Relaxed structures: Ta2VN3

In Ta2VN3, every Ta atom was replaced by Mo, Ru or W. Each began in the structure of Ta2VN3, and the atoms and the lattice relaxed within its symmetry.

W2VN3 (P-6), held on the lattice of Ta2VN3, spin-polarized, relaxed in PBEsol (VASP):
{"group": "P-6", "cell": {"a": 5.085, "c": 2.819}, "sites": [["N", "3j", 0.0547, 0.724, 0], ["V", "1b", 0, 0, 0.5], ["W", "1d", "1/3", "2/3", 0.5], ["W", "1e", "2/3", "1/3", 0]]}
